Cu4SeTe3 (P4mm)

This crystal was modelled from Fe4SeTe3 (P4mm; itself made from FeTe by substitution) by replacing Fe by Cu.

How was it computed?
We optimised the atoms and lattice with plane-wave PBE+D3(BJ) in GPAW, keeping the symmetry.

Computing times, on virtual CPUs of a shared server
Method | k-points | One run
PBE+D3(BJ) (GPAW) | 11×11×3 | 2.2 min on 2 CPUs
LAK (VASP) | 11×11×3 | not given
One run is the wall time to compute the 8-atom cell from scratch, at fixed geometry with those k-points, plus any analysis of its bands, orbitals and charges, which differs between methods.

The density of states is a broadened average over interpolated bands, and can be 20% or more from the value at the Fermi level itself.

Where are the atoms?
The crystal is tetragonal (P4mm). Its primitive cell in extended XYZ format, in Å:
8
Lattice="3.771 0 0 0 0 -3.771 0 11.4408 0" pbc="T T T"
Cu 1.886 0.063 0
Cu 0 0.063 -1.886
Cu 1.886 5.593 0
Cu 0 5.593 -1.886
Se 0 4.068 0
Te 1.886 1.844 -1.886
Te 0 9.711 0
Te 1.886 7.387 -1.886

What does the calculation predict?
Property | PBE+D3(BJ)
Formation energy (eV/atom) | −0.026
Volume per atom (Å³) | 20.34
Density of states at E_F (states/eV per atom) | 0.55

It has no band gap in PBE+D3(BJ), and the states at the Fermi level are mainly Cu d and Te p.